Computed properties of Sc3InN2 (P63/mmc)

The starting structure is a calculated one from the Open Quantum Materials Database.

How was it computed?
The geometry is from r2SCAN (our DFT code, 500 eV cutoff) under symmetry constraints. Values from PBEsol (our DFT code), the machine-learned potential PET-OMAD-S and the hybrid HSE06 (our DFT code) follow a separate relaxation.

Computing times, on virtual CPUs of a shared AMD EPYC server
Method | k-points | One run
r2SCAN (our DFT code) | 11×11×2 | 42 s on 1 CPU
r2SCAN (VASP) | 11×11×2 | not given
PBEsol (our DFT code) | 11×11×2 | 33 s on 1 CPU
r2SCAN (our DFT code, second run) | 11×11×2 | 25 s on 1 CPU
OFR2 (VASP) | 11×11×2 | not given
HSE06 (our DFT code) | 10×10×2 | 44 s on 6 CPUs
PET-OMAD-S | n/a | under 1 s on 1 CPU
One run is the wall time to compute the 12-atom cell from scratch, at fixed geometry with those k-points, plus any analysis of its bands, orbitals and charges, which differs between methods.

HSE06 tends to make a metal's bands too wide and its moments too large, so a GGA is often nearer to measurement. The density of states is a broadened average over interpolated bands, and can be 20% or more from the value at the Fermi level itself.

Where are the atoms?
The crystal is hexagonal (P63/mmc). Its primitive cell in fractional coordinates:
a, b, c = 3.236, 3.236, 20.035 Å; α, β, γ = 90°, 90°, 120°
N 0.3333 0.6667 0.5667
N 0.6667 0.3333 0.4333
N 0.6667 0.3333 0.0667
N 0.3333 0.6667 0.9333
Sc 0 0 0
Sc 0 0 0.5
Sc 0.3333 0.6667 0.1235
Sc 0.6667 0.3333 0.8765
Sc 0.6667 0.3333 0.6235
Sc 0.3333 0.6667 0.3765
In 0 0 0.25
In 0 0 0.75

What is known of its stability?
At 0 K, PBEsol finds no imaginary vibration at the zone centre.

What does the calculation predict?
Property | r2SCAN | PBEsol | PET-OMAD-S | HSE06
Formation energy (eV/atom) | −1.656 | −1.581 | −1.601 | −1.582
Bulk modulus (GPa) | n/a | 129 | 121 | 133
Density of states within 0.4 eV of E_F (states/eV per atom) | 0.31 | 0.35 | n/a | 0.25
Shear modulus (GPa) | n/a | 92 | 83 | 100

WC in the program GPAW has no result, as it didn't converge within the allowed steps.